Relaxed structures: TiPdGe

Films of TiPdGe with (10-10) faces were cut to different thicknesses. Each has the bulk's composition, and bare surfaces. The in-plane lattice was held at the bulk's, and all atoms relaxed.

TiPdGe (P-62m), relaxed in PBE (VASP):
{"group": "P-62m", "cell": {"a": 6.651, "c": 3.727}, "sites": [["Ge", "1a", 0, 0, 0], ["Ge", "2d", "1/3", "2/3", 0.5], ["Pd", "3g", 0, 0.2596, 0.5], ["Ti", "3f", 0, 0.588, 0]]}

The (10-10) surface of TiPdGe (P-62m), 3.8 Å film, relaxed in PBE (VASP):
6
Lattice="6.6509 0 0 0 3.7268 0 0 0 15.769" pbc="T T F"
Pd 0.753 1.863 6.602
Ge 3.457 1.863 6.714
Ti 5.26 0 7.682
Ti 1.934 0 8.087
Ge 0.132 1.863 9.055
Pd 4.078 1.863 9.167

The (10-10) surface of TiPdGe (P-62m), 9.6 Å film, relaxed in PBE (VASP):
15
Lattice="6.6509 0 0 0 3.7268 0 0 0 21.5289" pbc="T T F"
Pd 0.868 1.863 6.623
Ge 3.441 1.863 6.763
Ti 5.25 0 7.455
Ti 2.026 0 8.259
Ge 6.596 1.863 8.894
Pd 4.114 1.863 9.241
Ge 3.297 0 10.764
Ti 6.041 0 10.764
Pd 1.593 1.863 10.764
Pd 4.114 1.863 12.288
Ge 6.596 1.863 12.635
Ti 2.026 0 13.27
Ti 5.25 0 14.073
Ge 3.441 1.863 14.766
Pd 0.868 1.863 14.906

The (10-10) surface of TiPdGe (P-62m), 15.4 Å film, relaxed in PBE (VASP):
24
Lattice="6.6509 0 0 0 3.7268 0 0 0 27.2887" pbc="T T F"
Pd 0.88 1.863 6.604
Ge 3.447 1.863 6.78
Ti 5.256 0 7.462
Ti 2.023 0 8.266
Ge 6.627 1.863 8.882
Pd 4.155 1.863 9.252
Ge 3.306 0 10.748
Ti 6.05 0 10.766
Pd 1.592 1.863 10.771
Pd 4.153 1.863 12.266
Ge 6.622 1.863 12.677
Ti 1.938 0 13.141
Ti 5.264 0 14.147
Ge 3.297 1.863 14.612
Pd 0.828 1.863 15.023
Ti 2.725 0 16.523
Ge 6.632 0 16.541
Pd 4.917 1.863 16.518
Pd 0.83 1.863 18.036
Ge 3.301 1.863 18.407
Ti 5.348 0 19.023
Ti 1.931 0 19.827
Ge 0.122 1.863 20.508
Pd 4.205 1.863 20.684
